Relaxed structures: TlGaSe2

In TlGaSe2, every Ga atom was replaced by Al or In. Each began in the structure of TlGaSe2, and the atoms and the lattice relaxed within its symmetry.

TlGaSe2 (I4/mcm), relaxed in LDA (GPAW):
{"group": "I4/mcm", "cell": {"a": 7.825, "c": 6.314}, "sites": [["Ga", "4b", 0, 0.5, 0.25], ["Se", "8h", 0.1668, 0.3332, 0], ["Tl", "4a", 0, 0, 0.25]]}

TlAlSe2 (I4/mcm), unstable to distortion according to a learned potential, relaxed in LDA (GPAW):
{"group": "I4/mcm", "cell": {"a": 7.862, "c": 6.254}, "sites": [["Al", "4b", 0, 0.5, 0.25], ["Se", "8h", 0.1643, 0.3357, 0], ["Tl", "4a", 0, 0, 0.25]]}

TlAlSe2 (I4/mcm), unstable to distortion according to a learned potential, relaxed in PBE (VASP):
{"group": "I4/mcm", "cell": {"a": 8.257, "c": 6.432}, "sites": [["Al", "4b", 0, 0.5, 0.25], ["Se", "8h", 0.157, 0.343, 0], ["Tl", "4a", 0, 0, 0.25]]}

TlInSe2 (I4/mcm), relaxed in LDA (GPAW):
{"group": "I4/mcm", "cell": {"a": 7.842, "c": 6.711}, "sites": [["In", "4b", 0, 0.5, 0.25], ["Se", "8h", 0.1785, 0.3215, 0.5], ["Tl", "4a", 0, 0, 0.25]]}

TlAlSe2 (I4/mcm), held on the lattice of TlGaSe2, relaxed in LDA (GPAW):
{"group": "I4/mcm", "cell": {"a": 7.825, "c": 6.314}, "sites": [["Al", "4b", 0, 0.5, 0.25], ["Se", "8h", 0.1644, 0.3356, 0], ["Tl", "4a", 0, 0, 0.25]]}

TlAlSe2 (I4/mcm), held on the lattice of TlGaSe2, relaxed in PBE (VASP):
{"group": "I4/mcm", "cell": {"a": 8.226, "c": 6.532}, "sites": [["Al", "4b", 0, 0.5, 0.25], ["Se", "8h", 0.1566, 0.3434, 0], ["Tl", "4a", 0, 0, 0.25]]}
